Relaxed structures: C

In pure C, one C atom in 32 was replaced by B, Si or P. All runs used one cell of 32 atoms, in which the atoms and the lattice relaxed.

B substituting for C in C (Fd-3m), 1 in 32, spin-polarized, relaxed in r2SCAN (VASP):
{"group": "I-43m", "cell": {"a": 7.149}, "sites": [["B", "2a", 0, 0, 0], ["C", "6b", 0, 0, 0.5], ["C", "8c", 0.1284, 0.1284, 0.1284], ["C", "24g", 0.0008, 0.2505, 0.2505], ["C", "24g", 0.1242, 0.1242, 0.6252]]}

B substituting for C in C (Fd-3m), 1 in 32, spin-polarized, relaxed in PBEsol (VASP):
{"group": "I-43m", "cell": {"a": 7.136}, "sites": [["B", "2a", 0, 0, 0], ["C", "6b", 0, 0, 0.5], ["C", "8c", 0.1286, 0.1286, 0.1286], ["C", "24g", 0.0007, 0.2506, 0.2506], ["C", "24g", 0.1242, 0.1242, 0.6252]]}

Si substituting for C in C (Fd-3m), 1 in 32, relaxed in r2SCAN (VASP):
{"group": "I-43m", "cell": {"a": 7.245}, "sites": [["C", "6b", 0, 0, 0.5], ["C", "8c", 0.139, 0.139, 0.139], ["C", "24g", 0.0026, 0.2538, 0.2538], ["C", "24g", 0.1228, 0.1228, 0.6238], ["Si", "2a", 0, 0, 0]]}
